Monoclinic Ba2Ga3Si3In2 from first principles

This crystal was derived from BaGa3Al (I4mm) by replacing Al by In, then replacing 50% of the Ga by Si in an ordered pattern.

We optimised the atoms and lattice with plane-wave PBEsol in our DFT code, keeping the symmetry. We then ran the hybrid HSE06 (our DFT code) on the result. For comparison we relaxed it with the machine-learned potential PET-OMat-S.

Computing times, on virtual CPUs of a shared Intel Xeon server
Method | k-points | One run
PBEsol (our DFT code) | 8×8×7 | 2.5 min on 4 CPUs
r2SCAN (GPAW) | 8×8×7 | not given
r2SCAN-L (VASP) | 8×8×7 | not given
HSE06 (our DFT code) | 8×8×7 | 4.8 min on 16 CPUs
PET-OMat-S | n/a | under 1 s on 1 CPU
One run is the wall time to compute the 10-atom cell from scratch, at fixed geometry with those k-points, plus any analysis of its bands, orbitals and charges, which differs between methods.

HSE06 tends to make a metal's bands too wide and its moments too large, so a GGA is often nearer to measurement. The density of states is a broadened average over interpolated bands, and can be 20% or more from the value at the Fermi level itself. The k-mesh alone changes the proportions of a cell here by 1.2%, so axial ratios and single lattice constants are uncertain by about that much.

The crystal is monoclinic (C2). Its primitive cell in extended XYZ format, in Å:
10
Lattice="-2.3698 -2.3743 -5.1623 2.3698 2.3743 -5.1623 4.7348 -4.7441 0" pbc="T T T"
In 0.008 -0.011 -3.86
In 2.359 -2.361 -9.022
Ga 2.327 -2.368 -1.402
Ga 0.04 -0.004 -6.565
Ga 2.366 -4.745 -7.634
Si 4.736 -2.371 -7.653
Si -0.001 -2.373 -7.643
Si 2.369 0.001 -7.658
Ba 4.73 -4.74 -10.308
Ba 2.372 -2.377 -5.146

At 0 K, PET-OMat-S finds no imaginary vibration in a supercell of 80 atoms. Its PBEsol energy of mixing from BaGa3In and BaSi3In in the I4mm structure is +20 meV/atom.

Method | Formation energy (eV/atom) | Volume per atom (Å³) | Bulk modulus (GPa) | Density of states within 0.4 eV of E_F (states/eV per atom)
PBEsol | −0.291 | 23.21 | n/a | 0.34
HSE06 | n/a | n/a | n/a | 0.28
PET-OMat-S | −0.220 | 24.67 | 45 | n/a

It has no band gap in PBEsol. It has none in HSE06 either.